Crystal record: Co4CuAg (P4/nmm)

This crystal was built from Co2Ag (C2/m; itself made from Co by substitution) by making a 2 + 2 superlattice of Ag and Cu (001) planes.

We optimised the atoms and lattice with plane-wave PBEsol in VASP, keeping the symmetry. For comparison we relaxed it with the machine-learned potential SevenNet-0.

Computing times, on virtual CPUs of a shared Intel Xeon server
Method | k-points | One run
PBEsol (VASP) | 13×13×2 | not given
r2SCAN (GPAW) | 13×13×2 | 12 min on 8 CPUs
SevenNet-0 | n/a | under 1 s on 1 CPU
PBEsol+DMFT (w2dynamics) | 14×14×2 | not given
One run is the wall time to compute the 12-atom cell from scratch, at fixed geometry with those k-points, plus any analysis of its bands, orbitals and charges, which differs between methods. DMFT's k-points and times are for primitive cells, which can have fewer atoms, and one run covers its bands and all the iterations of its loop.

The anisotropy is the energy with the spins across an axis, as a mean over such directions, less that with them along it. Here that axis is the crystal's main axis of symmetry. It is the spin-orbit part alone, with no dipolar or shape energy, for a perfectly ordered crystal at 0 K, from the magnetic force theorem on a finer k-mesh than the one listed (in the first method, 25×25×3). In tests on 17 metals, PBEsol gave the measured sign for 16, but came within a factor of two for only 10. Bulk Co4CuAg (2 + 2 superlattice) was computed with parallel spins. At its relaxed geometry under PBEsol, one antiparallel start ends about 220 meV per magnetic atom higher, and no other order was tried.

The crystal is tetragonal (P4/nmm). Its primitive cell in fractional coordinates:
a, b, c = 2.602, 2.602, 20.646 Å; α, β, γ = 90°, 90°, 90°
Co 0 0.5 0.0896
Co 0 0.5 0.5901
Co 0.5 0 0.3241
Co 0.5 0 0.8555
Co 0.5 0 0.1604
Co 0.5 0 0.6599
Co 0 0.5 0.3945
Co 0 0.5 0.9259
Cu 0.5 0 0.0078
Cu 0 0.5 0.2422
Ag 0.5 0 0.4922
Ag 0 0.5 0.7578

Property | Method and value
Formation energy (eV/atom) | PBEsol gives 0.206, SevenNet-0 gives 0.132
Spin moment per atom (μB) | PBEsol gives 1.03
Volume per atom (Å³) | PBEsol gives 11.65, SevenNet-0 gives 12.05
Magnetocrystalline anisotropy (positive for an easy axis), in meV/atom | PBEsol gives −0.051

It has no band gap in PBEsol, and the states at the Fermi level are mainly Co d. Dynamical mean-field theory (PBEsol+DMFT in w2dynamics; U = 7.3 eV and J = 0.88 eV on Co d) describes the paramagnet at 600 K. Such results depend on U and J. The paramagnet is a metal whose quasiparticles are damped, so its mass enhancement is rough. It has a mass enhancement of 2.9 and unscreened d moments of up to 1.0 μB.

At 0 K, SevenNet-0 finds no imaginary vibration at the zone centre. In PBEsol it is unstable against its elements.